Relaxed structures from a DFT study of Sb on Al's site in Al2O3 (R-3c)

They can include metastable forms and reference structures, such as a clean host or a free molecule. Learned potentials proposed many of the starting structures, and made any amorphous part.

A periodic cell (Al75O114Sb, charge +2), relaxed in r2SCAN:
190
Lattice="7.1392 9.6176 4.3319 11.8987 -1.3739 -4.3319 -4.7595 10.9915 -4.3319" pbc="T T T"
O 7.928 8.084 -7.597
O 5.417 9.701 -7.598
O 8.074 11.067 -7.597
Sb 7.138 9.617 -6.736
Al 7.146 6.74 -6.247
Al 4.645 11.05 -6.247
Al 9.629 11.062 -6.247
O 8.786 4.241 -5.42
O 6.208 5.463 -5.405
O 10.973 5.505 -5.421
O 4.036 6.757 -5.422
O 8.786 6.767 -5.42
O 6.432 8.309 -5.396
O 1.661 8.354 -5.421
O 11.168 8.36 -5.422
O 3.847 9.617 -5.42
O 8.626 9.658 -5.396
O 1.66 10.88 -5.42
O 6.361 10.885 -5.396
O 11.203 10.887 -5.405
O 4.008 12.501 -5.405
O 8.785 12.469 -5.42
O 6.214 13.735 -5.422
O 10.972 13.732 -5.42
O 8.784 14.994 -5.421
Al 7.142 4.102 -4.559
Al 11.902 4.144 -4.581
Al 0.018 8.23 -4.581
Al 2.362 12.373 -4.559
Al 11.915 12.377 -4.559
Al 9.498 16.478 -4.581
Al 4.713 8.229 -4.544
Al 9.555 8.21 -4.544
Al 7.15 12.413 -4.544
Al 11.864 1.441 -4.143
Al 4.756 5.484 -4.084
Al 9.515 5.484 -4.091
Al -2.303 9.613 -4.143
Al 2.372 9.626 -4.091
Al 11.911 9.62 -4.084
Al 4.751 13.748 -4.084
Al 9.531 13.742 -4.091
Al 11.858 17.797 -4.143
Al 7.139 9.618 -3.921
O 8.054 -0.005 -3.255
O 12.622 2.864 -3.257
O 10.441 4.118 -3.257
O 3.109 5.386 -3.251
O 7.867 5.381 -3.252
O 12.625 5.385 -3.255
O 0.731 6.982 -3.255
O 5.491 6.987 -3.259
O -1.45 8.246 -3.257
O 12.819 8.243 -3.251
O 0.726 9.508 -3.257
O 10.242 9.505 -3.259
O 3.107 11.105 -3.252
O 5.686 12.36 -3.259
O 10.445 12.366 -3.251
O -1.651 13.637 -3.256
O 5.49 15.223 -3.251
O 10.251 15.226 -3.257
O 15.016 15.221 -3.256
O 8.062 16.485 -3.255
O 10.246 17.742 -3.257
O 10.242 1.239 -3.239
O 7.87 2.852 -3.249
O 5.683 4.119 -3.244
O 10.246 6.975 -3.25
O 3.298 8.249 -3.25
O 8.067 8.233 -3.242
O 5.477 9.506 -3.242
O -1.668 11.12 -3.239
O 7.875 11.113 -3.242
O 12.63 11.106 -3.244
O 0.916 12.368 -3.249
O 3.106 13.628 -3.244
O 7.875 13.629 -3.25
O 12.633 13.633 -3.249
O 12.844 16.493 -3.24
Al 4.76 2.75 -2.411
Al 9.517 2.766 -2.405
Al 14.271 2.772 -2.415
Al -2.354 6.864 -2.415
Al 2.377 6.868 -2.408
Al 7.136 6.851 -2.394
Al 11.902 6.868 -2.408
Al 0.017 10.985 -2.405
Al 4.746 11.004 -2.394
Al 9.537 10.997 -2.394
Al 14.277 10.99 -2.411
Al 2.382 15.112 -2.411
Al 7.14 15.117 -2.408
Al 11.885 15.102 -2.405
Al 9.502 19.216 -2.415
Al 4.772 0.002 -1.94
Al 2.381 4.129 -1.933
Al 7.137 4.119 -1.919
Al 11.893 4.127 -1.931
Al 0.008 8.246 -1.931
Al 4.753 8.24 -1.905
Al 9.525 8.239 -1.905
Al 14.271 8.241 -1.933
Al 2.379 12.369 -1.919
Al 7.14 12.373 -1.905
Al 11.902 12.364 -1.919
Al 16.651 12.375 -1.94
Al -0.004 16.476 -1.94
Al 4.766 16.482 -1.933
Al 9.518 16.479 -1.931
O 4.044 1.484 -1.089
O 1.451 2.752 -1.088
O 6.215 2.75 -1.081
O -0.736 4.022 -1.091
O 4.027 4.008 -1.083
O 8.791 4.014 -1.084
O 1.649 5.61 -1.088
O 6.408 5.608 -1.084
O 11.168 5.607 -1.088
O 15.924 5.595 -1.091
O 3.837 6.868 -1.086
O 8.595 6.869 -1.081
O 13.355 6.866 -1.088
O 1.652 8.134 -1.088
O 6.411 8.134 -1.087
O 11.172 8.132 -1.086
O 15.93 8.124 -1.088
O 4.032 9.731 -1.081
O 8.788 9.728 -1.087
O 13.553 9.726 -1.083
O 1.461 10.989 -1.084
O 6.219 10.989 -1.087
O 10.978 10.989 -1.084
O 15.731 11.003 -1.089
O 4.033 12.256 -1.084
O 8.792 12.252 -1.081
O 13.549 12.25 -1.08
O 11.166 13.849 -1.084
O 1.655 13.852 -1.08
O 6.41 13.852 -1.086
O 3.838 15.117 -1.083
O 8.598 15.111 -1.088
O 1.643 16.365 -1.089
O 6.415 16.376 -1.088
O 4.038 17.977 -1.088
O 6.231 19.236 -1.091
Al 2.415 1.392 -0.288
Al 16.625 9.638 -0.288
Al 2.379 17.822 -0.288
Al 4.757 5.496 -0.247
Al 9.52 5.497 -0.243
Al 2.381 9.616 -0.243
Al 7.139 9.617 -0.241
Al 11.9 9.615 -0.247
Al 4.761 13.742 -0.247
Al 9.518 13.739 -0.243
Al 4.772 2.76 0.235
Al 2.378 6.873 0.235
Al 7.141 6.866 0.243
Al 11.897 6.866 0.235
Al 4.756 10.992 0.243
Al 9.522 10.994 0.243
Al 14.262 10.995 0.235
Al 2.385 15.097 0.235
Al 7.143 15.113 0.235
O 5.489 4.236 1.081
O 3.301 5.5 1.077
O 8.062 5.496 1.085
O 5.491 6.76 1.083
O 10.25 6.756 1.078
O 3.107 8.354 1.077
O 7.866 8.356 1.086
O 12.625 8.352 1.077
O 5.684 9.619 1.086
O 10.439 9.618 1.083
O 3.109 10.879 1.085
O 7.868 10.877 1.086
O 12.625 10.879 1.081
O 5.489 12.474 1.083
O 10.247 12.477 1.085
O 3.305 13.738 1.081
O 8.062 13.742 1.078
O 5.493 15 1.077
Al 4.754 8.243 1.9
Al 9.522 8.239 1.9
Al 7.142 12.37 1.899
Al 7.139 9.617 2.394
O 6.225 8.243 3.268
O 8.787 9.513 3.269
O 6.406 11.097 3.268

A periodic cell (Al75O114Sb), relaxed in r2SCAN:
190
Lattice="7.1392 9.6176 4.3319 11.8987 -1.3739 -4.3319 -4.7595 10.9915 -4.3319" pbc="T T T"
O 8.059 7.804 -7.585
O 5.108 9.726 -7.585
O 8.248 11.322 -7.585
Sb 7.138 9.618 -7.018
Al 7.162 6.787 -6.236
Al 4.675 11.012 -6.236
Al 9.578 11.053 -6.236
O 8.798 4.218 -5.401
O 6.21 5.471 -5.401
O 10.981 5.495 -5.419
O 8.805 6.731 -5.388
O 4.028 6.757 -5.416
O 6.421 8.281 -5.361
O 1.647 8.35 -5.419
O 11.171 8.354 -5.416
O 3.805 9.617 -5.388
O 8.655 9.665 -5.361
O 1.632 10.88 -5.401
O 6.339 10.908 -5.361
O 11.193 10.887 -5.401
O 4.011 12.494 -5.401
O 8.804 12.504 -5.388
O 6.216 13.742 -5.416
O 10.985 13.755 -5.401
O 8.786 15.007 -5.419
Al 7.145 4.115 -4.562
Al 11.905 4.15 -4.575
Al 0.019 8.223 -4.575
Al 4.747 8.236 -4.56
Al 9.53 8.238 -4.56
Al 2.369 12.364 -4.562
Al 7.137 12.379 -4.56
Al 11.901 12.375 -4.562
Al 9.49 16.48 -4.575
Al 11.889 1.458 -4.115
Al 4.759 5.489 -4.088
Al 9.518 5.492 -4.085
Al -2.303 9.583 -4.115
Al 2.376 9.619 -4.085
Al 7.138 9.617 -4.097
Al 11.903 9.621 -4.088
Al 4.753 13.742 -4.088
Al 9.521 13.741 -4.085
Al 11.829 17.811 -4.116
O 12.633 2.918 -3.259
O 3.111 5.387 -3.253
O 12.625 5.405 -3.255
O 0.747 6.972 -3.255
O -1.411 8.209 -3.259
O 12.816 8.245 -3.253
O 5.488 15.221 -3.253
O 8.043 16.476 -3.255
O 10.193 17.726 -3.259
O 7.96 0.066 -3.223
O 10.241 1.252 -3.238
O 7.863 2.868 -3.246
O 5.681 4.12 -3.243
O 10.439 4.125 -3.248
O 7.865 5.386 -3.241
O 5.481 6.971 -3.235
O 10.248 6.981 -3.245
O 3.3 8.242 -3.245
O 8.065 8.248 -3.241
O 0.731 9.506 -3.248
O 5.489 9.5 -3.241
O 10.258 9.505 -3.235
O -1.658 11.113 -3.238
O 3.11 11.103 -3.241
O 7.861 11.104 -3.241
O 12.628 11.104 -3.244
O 0.931 12.365 -3.246
O 5.675 12.376 -3.235
O 10.439 12.363 -3.241
O 3.106 13.629 -3.244
O 7.866 13.629 -3.245
O 12.621 13.62 -3.246
O -1.545 13.682 -3.223
O 15 15.104 -3.223
O 10.245 15.222 -3.248
O 12.831 16.488 -3.238
Al 4.752 2.756 -2.402
Al 9.516 2.753 -2.403
Al 14.288 2.764 -2.412
Al -2.372 6.853 -2.412
Al 2.386 6.871 -2.406
Al 7.138 6.873 -2.403
Al 11.893 6.875 -2.406
Al 0.005 10.99 -2.403
Al 4.762 10.99 -2.403
Al 9.515 10.99 -2.403
Al 14.273 10.982 -2.402
Al 2.389 15.115 -2.403
Al 7.136 15.107 -2.406
Al 11.894 15.109 -2.403
Al 9.499 19.236 -2.412
Al 4.753 0.006 -1.926
Al 2.389 4.141 -1.94
Al 7.137 4.128 -1.921
Al 11.896 4.129 -1.929
Al 0.007 8.241 -1.929
Al 4.763 8.244 -1.92
Al 9.515 8.248 -1.92
Al 14.256 8.242 -1.94
Al 2.384 12.363 -1.921
Al 7.136 12.361 -1.92
Al 11.893 12.362 -1.921
Al 16.654 12.358 -1.926
Al 0.007 16.488 -1.926
Al 4.77 16.469 -1.94
Al 9.512 16.482 -1.929
O 4.037 1.495 -1.082
O 1.466 2.779 -1.127
O 6.22 2.751 -1.078
O -0.728 4.023 -1.083
O 4.037 4.023 -1.09
O 8.788 4.016 -1.084
O 1.655 5.618 -1.087
O 6.412 5.614 -1.077
O 11.164 5.608 -1.089
O 15.917 5.602 -1.083
O 3.841 6.874 -1.08
O 8.595 6.876 -1.078
O 13.344 6.869 -1.087
O 1.653 8.136 -1.089
O 6.412 8.134 -1.073
O 11.163 8.134 -1.08
O 15.896 8.124 -1.126
O 4.035 9.727 -1.078
O 8.786 9.73 -1.073
O 13.534 9.729 -1.09
O 1.462 10.989 -1.084
O 6.217 10.988 -1.074
O 10.969 10.99 -1.077
O 15.723 10.993 -1.082
O 4.034 12.249 -1.077
O 8.784 12.25 -1.078
O 13.544 12.256 -1.078
O 1.65 13.846 -1.078
O 6.411 13.845 -1.08
O 11.165 13.847 -1.084
O 3.844 15.1 -1.09
O 8.598 15.109 -1.089
O 1.654 16.364 -1.082
O 6.416 16.366 -1.087
O 4.052 17.949 -1.127
O 6.226 19.228 -1.083
Al 2.41 1.433 -0.243
Al 4.761 5.503 -0.24
Al 9.517 5.498 -0.246
Al 2.381 9.617 -0.246
Al 7.138 9.618 -0.229
Al 11.89 9.616 -0.24
Al 16.591 9.615 -0.244
Al 4.764 13.733 -0.24
Al 9.516 13.738 -0.246
Al 2.414 17.805 -0.243
Al 4.797 2.769 0.242
Al 2.379 6.874 0.237
Al 7.142 6.87 0.247
Al 11.894 6.868 0.236
Al 4.757 10.988 0.247
Al 9.516 10.994 0.247
Al 14.24 11.014 0.242
Al 2.378 15.069 0.242
Al 7.142 15.11 0.236
O 5.51 4.253 1.082
O 3.31 5.509 1.084
O 8.065 5.491 1.078
O 5.493 6.771 1.095
O 10.252 6.754 1.07
O 3.101 8.352 1.07
O 7.863 8.358 1.099
O 12.61 8.356 1.084
O 5.685 9.619 1.099
O 10.425 9.616 1.096
O 3.101 10.878 1.078
O 7.866 10.875 1.099
O 12.598 10.889 1.082
O 5.496 12.465 1.095
O 10.249 12.483 1.078
O 3.307 13.71 1.082
O 8.061 13.746 1.07
O 5.495 14.987 1.084
Al 9.516 8.226 1.918
Al 4.745 8.254 1.918
Al 7.154 12.372 1.918
Al 7.138 9.617 2.43
O 6.226 8.248 3.305
O 8.78 9.512 3.305
O 6.409 11.093 3.305

A periodic cell (Al75O114Sb, charge -2), relaxed in r2SCAN:
190
Lattice="7.1392 9.6176 4.3319 11.8987 -1.3739 -4.3319 -4.7595 10.9915 -4.3319" pbc="T T T"
O 8.09 7.751 -7.619
O 5.047 9.726 -7.618
O 8.279 11.374 -7.619
Sb 7.139 9.617 -7.49
Al 7.141 6.895 -6.195
Al 4.78 10.976 -6.195
Al 9.495 10.979 -6.195
O 8.793 4.224 -5.401
O 6.208 5.474 -5.407
O 10.982 5.507 -5.415
O 4.018 6.747 -5.4
O 8.809 6.735 -5.385
O 1.658 8.344 -5.415
O 11.185 8.349 -5.4
O 3.808 9.611 -5.385
O 1.642 10.881 -5.401
O 11.192 10.882 -5.407
O 4.017 12.494 -5.407
O 8.799 12.504 -5.385
O 10.982 13.745 -5.401
O 6.214 13.754 -5.401
O 8.777 15 -5.415
O 6.388 8.19 -5.214
O 8.751 9.68 -5.214
O 6.278 10.981 -5.214
Al 7.14 4.128 -4.57
Al 11.903 4.171 -4.571
Al 0.041 8.214 -4.57
Al 2.385 12.36 -4.57
Al 11.892 12.363 -4.571
Al 9.473 16.465 -4.571
Al 4.755 8.23 -4.523
Al 9.532 8.246 -4.523
Al 7.13 12.375 -4.523
Al 7.139 9.617 -4.252
Al 11.886 1.492 -4.141
Al 4.761 5.497 -4.077
Al 9.514 5.499 -4.085
Al -2.271 9.568 -4.141
Al 2.386 9.619 -4.085
Al 11.896 9.617 -4.077
Al 4.76 13.737 -4.077
Al 9.517 13.732 -4.086
Al 11.801 17.791 -4.141
O 12.629 2.933 -3.259
O 12.627 5.41 -3.252
O 0.752 6.968 -3.252
O -1.395 8.205 -3.259
O 8.038 16.473 -3.252
O 10.182 17.713 -3.258
O 7.949 0.085 -3.233
O 10.255 1.251 -3.24
O 7.866 2.879 -3.248
O 5.684 4.119 -3.244
O 10.433 4.128 -3.238
O 3.104 5.384 -3.244
O 7.862 5.393 -3.243
O 5.447 6.935 -3.161
O 10.255 6.97 -3.234
O 3.289 8.242 -3.233
O 8.084 8.244 -3.206
O 12.822 8.239 -3.244
O 0.739 9.509 -3.238
O 5.478 9.485 -3.206
O 10.307 9.492 -3.161
O -1.663 11.101 -3.239
O 3.12 11.102 -3.243
O 7.855 11.121 -3.206
O 12.628 11.105 -3.245
O 0.94 12.356 -3.248
O 5.663 12.423 -3.161
O 10.435 12.355 -3.243
O 3.106 13.626 -3.245
O 7.873 13.639 -3.234
O 12.61 13.615 -3.248
O -1.521 13.681 -3.234
O 14.988 15.084 -3.234
O 5.491 15.227 -3.245
O 10.246 15.213 -3.238
O 12.825 16.498 -3.239
Al 9.517 2.737 -2.394
Al 14.284 2.73 -2.411
Al 4.758 2.759 -2.403
Al -2.397 6.872 -2.411
Al 2.389 6.876 -2.397
Al 7.136 6.895 -2.399
Al 11.888 6.874 -2.398
Al -0.007 10.998 -2.394
Al 4.784 10.981 -2.399
Al 9.498 10.975 -2.4
Al 14.268 10.984 -2.403
Al 2.39 15.108 -2.403
Al 7.14 15.101 -2.397
Al 11.908 15.115 -2.394
Al 9.53 19.248 -2.411
Al 4.766 -0.005 -1.932
Al 2.387 4.141 -1.941
Al 7.148 4.137 -1.925
Al 11.893 4.124 -1.925
Al 0.005 8.246 -1.925
Al 14.258 8.24 -1.941
Al 4.776 8.251 -1.901
Al 9.504 8.254 -1.901
Al 2.389 12.349 -1.925
Al 7.137 12.346 -1.902
Al 11.88 12.364 -1.925
Al 16.658 12.373 -1.932
Al -0.008 16.482 -1.932
Al 4.773 16.47 -1.941
Al 9.518 16.481 -1.925
O 4.072 1.502 -1.087
O 1.468 2.787 -1.139
O 6.234 2.758 -1.08
O 4.046 4.026 -1.097
O 8.791 4.012 -1.077
O -0.728 4.078 -1.089
O 1.656 5.621 -1.085
O 6.419 5.602 -1.069
O 11.169 5.603 -1.082
O 15.869 5.573 -1.089
O 3.829 6.874 -1.067
O 8.602 6.863 -1.067
O 13.341 6.867 -1.085
O 1.648 8.134 -1.082
O 11.169 8.122 -1.067
O 15.889 8.12 -1.139
O 4.023 9.726 -1.067
O 13.527 9.733 -1.097
O 1.459 10.988 -1.077
O 10.976 11.001 -1.069
O 15.7 11.019 -1.087
O 4.021 12.248 -1.068
O 8.792 12.261 -1.067
O 13.531 12.263 -1.08
O 1.651 13.83 -1.08
O 11.166 13.85 -1.077
O 6.419 13.855 -1.067
O 3.844 15.091 -1.098
O 8.601 15.113 -1.082
O 1.644 16.33 -1.087
O 6.42 16.363 -1.085
O 4.06 17.943 -1.139
O 6.275 19.199 -1.089
O 6.413 8.133 -1.041
O 8.787 9.73 -1.041
O 6.217 10.988 -1.041
Al 2.451 1.458 -0.243
Al 4.764 5.503 -0.243
Al 9.52 5.495 -0.243
Al 2.378 9.616 -0.243
Al 11.889 9.617 -0.243
Al 16.549 9.637 -0.243
Al 4.763 13.731 -0.243
Al 9.518 13.74 -0.243
Al 2.417 17.756 -0.243
Al 7.139 9.617 -0.129
Al 4.818 2.766 0.246
Al 2.383 6.868 0.242
Al 11.898 6.872 0.243
Al 14.232 11.032 0.246
Al 2.367 15.052 0.246
Al 7.137 15.111 0.242
Al 7.14 6.874 0.251
Al 4.763 10.987 0.252
Al 9.514 10.99 0.252
O 5.515 4.245 1.082
O 3.298 5.49 1.081
O 8.065 5.486 1.081
O 5.469 6.742 1.07
O 10.258 6.751 1.07
O 3.098 8.348 1.071
O 7.866 8.336 1.112
O 12.633 8.354 1.081
O 5.667 9.628 1.113
O 10.463 9.608 1.07
O 3.098 10.881 1.081
O 7.885 10.886 1.112
O 12.603 10.897 1.082
O 5.484 12.5 1.07
O 10.254 12.484 1.081
O 3.299 13.709 1.082
O 8.061 13.752 1.07
O 5.486 15.007 1.081
Al 4.759 8.246 1.894
Al 9.515 8.241 1.894
Al 7.143 12.363 1.894
Al 7.138 9.617 2.736
O 6.145 8.089 3.203
O 8.958 9.52 3.203
O 6.314 11.242 3.203

A periodic cell (Al75O114Sb, charge -4), relaxed in r2SCAN:
190
Lattice="7.1392 9.6176 4.3319 11.8987 -1.3739 -4.3319 -4.7595 10.9915 -4.3319" pbc="T T T"
O 5.155 9.694 -7.672
O 8.318 11.38 -7.614
Sb 7.391 8.997 -7.442
O 9.151 8.104 -6.745
Al 4.874 10.901 -6.266
Al 9.466 11.004 -6.251
Al 7.02 6.881 -6.145
O 8.788 4.157 -5.398
O 6.159 5.434 -5.403
O 10.975 5.496 -5.432
O 3.981 6.732 -5.383
O 11.243 8.346 -5.416
O 1.662 8.351 -5.439
O 3.818 9.601 -5.409
O 1.651 10.887 -5.418
O 11.194 10.896 -5.43
O 4.04 12.467 -5.428
O 8.802 12.537 -5.394
O 6.22 13.739 -5.413
O 10.991 13.772 -5.394
O 8.772 15.014 -5.434
O 8.664 6.534 -5.242
O 6.322 10.934 -5.25
O 8.733 9.839 -5.107
O 6.339 8.143 -5.042
Al 9.433 8.207 -4.971
Al 7.143 4.106 -4.57
Al 11.891 4.135 -4.583
Al 0.053 8.204 -4.614
Al 7.136 12.347 -4.551
Al 2.412 12.364 -4.589
Al 11.893 12.365 -4.586
Al 9.467 16.474 -4.588
Al 4.701 8.224 -4.498
Al 7.129 9.608 -4.206
Al 11.912 1.395 -4.088
Al 4.753 5.48 -4.079
Al -2.218 9.611 -4.067
Al 2.386 9.636 -4.106
Al 11.852 9.61 -4.092
Al 4.77 13.741 -4.101
Al 9.5 13.73 -4.108
Al 11.804 17.788 -4.131
Al 9.5 5.479 -4.036
O -1.281 8.061 -3.37
O -1.493 11.257 -3.368
O 7.976 0.045 -3.265
O 10.257 1.234 -3.253
O 7.864 2.846 -3.251
O 12.618 2.932 -3.27
O 5.677 4.098 -3.257
O 3.104 5.369 -3.251
O 12.618 5.406 -3.269
O 0.814 6.94 -3.277
O 12.821 8.245 -3.265
O 0.757 9.513 -3.263
O 3.127 11.112 -3.258
O 12.63 11.101 -3.264
O 0.985 12.389 -3.262
O 10.431 12.362 -3.255
O -1.487 13.757 -3.252
O 5.486 15.232 -3.26
O 12.61 16.356 -3.321
O 8.026 16.483 -3.27
O 10.168 17.716 -3.274
O 10.426 4.102 -3.241
O 7.839 5.344 -3.196
O 10.263 6.948 -3.248
O 8.062 8.248 -3.216
O 3.277 8.251 -3.238
O 5.453 9.5 -3.178
O 7.823 11.143 -3.18
O 5.655 12.419 -3.19
O 3.129 13.646 -3.249
O 7.854 13.643 -3.249
O 12.617 13.597 -3.248
O 10.179 15.197 -3.24
O 15 15.194 -3.244
O 5.407 6.9 -3.117
O 10.335 9.533 -3.139
Al 9.512 2.697 -2.403
Al 14.281 2.739 -2.435
Al 4.756 2.753 -2.418
Al -2.407 6.903 -2.395
Al 2.404 6.862 -2.402
Al 7.132 6.893 -2.422
Al 11.876 6.874 -2.424
Al 0.028 11.031 -2.418
Al 4.773 10.996 -2.409
Al 9.492 10.973 -2.432
Al 14.269 10.99 -2.42
Al 2.397 15.133 -2.405
Al 7.133 15.106 -2.417
Al 11.832 15.061 -2.406
Al 9.537 19.249 -2.432
Al 4.772 0.017 -1.951
Al 0.025 8.225 -1.974
Al 14.239 8.245 -1.961
Al 9.516 8.252 -2.042
Al 2.392 4.138 -1.949
Al 7.146 4.133 -1.919
Al 11.888 4.116 -1.939
Al 4.768 8.258 -1.898
Al 11.884 12.344 -1.941
Al 2.395 12.382 -1.938
Al 7.131 12.362 -1.92
Al 16.66 12.354 -1.928
Al -0.001 16.502 -1.927
Al 4.779 16.494 -1.946
Al 9.505 16.477 -1.943
O 1.474 2.798 -1.163
O 15.858 8.133 -1.167
O 4.083 1.537 -1.13
O 6.251 2.762 -1.083
O -0.729 4.014 -1.086
O 4.059 4.048 -1.12
O 8.795 4.005 -1.079
O 1.653 5.614 -1.091
O 6.419 5.605 -1.058
O 11.164 5.593 -1.091
O 15.851 5.599 -1.129
O 3.82 6.883 -1.066
O 8.599 6.873 -1.088
O 13.332 6.867 -1.106
O 1.65 8.132 -1.1
O 6.405 8.137 -1.054
O 11.167 8.115 -1.091
O 4.01 9.736 -1.071
O 8.787 9.731 -1.076
O 13.519 9.732 -1.115
O 1.476 11.01 -1.103
O 6.198 11.003 -1.064
O 10.977 11.014 -1.067
O 15.723 10.977 -1.103
O 13.541 12.245 -1.091
O 4.023 12.265 -1.074
O 8.784 12.264 -1.081
O 11.141 13.826 -1.093
O 1.658 13.864 -1.091
O 6.406 13.851 -1.073
O 3.85 15.118 -1.092
O 8.592 15.104 -1.098
O 6.442 16.349 -1.13
O 1.664 16.379 -1.096
O 4.088 17.964 -1.119
O 6.275 19.226 -1.106
Al 2.432 1.455 -0.254
Al 9.516 5.508 -0.257
Al 2.36 9.628 -0.259
Al 11.879 9.612 -0.269
Al 16.604 9.58 -0.252
Al 4.763 5.512 -0.24
Al 7.141 9.63 -0.228
Al 4.757 13.747 -0.235
Al 9.502 13.732 -0.249
Al 2.398 17.863 -0.217
Al 4.827 2.776 0.23
Al 2.369 6.872 0.233
Al 7.143 6.88 0.231
Al 11.888 6.882 0.218
Al 4.752 10.995 0.236
Al 9.516 10.987 0.223
Al 14.255 10.998 0.228
Al 2.369 15.119 0.244
Al 7.133 15.115 0.236
O 3.086 8.36 1.047
O 10.476 9.61 1.035
O 7.854 10.898 1.046
O 5.528 4.266 1.076
O 3.3 5.51 1.072
O 8.072 5.505 1.076
O 5.474 6.767 1.067
O 10.256 6.767 1.063
O 7.864 8.355 1.088
O 12.635 8.356 1.066
O 5.672 9.633 1.067
O 3.092 10.893 1.06
O 12.623 10.892 1.068
O 5.484 12.477 1.088
O 10.248 12.481 1.065
O 3.292 13.733 1.069
O 8.051 13.748 1.061
O 5.481 14.993 1.083
Al 4.732 8.27 1.892
Al 9.53 8.265 1.92
Al 7.153 12.359 1.922
Al 7.173 9.599 2.462
O 8.928 9.631 3.061
O 6.119 8.21 3.164
O 6.411 11.103 3.251
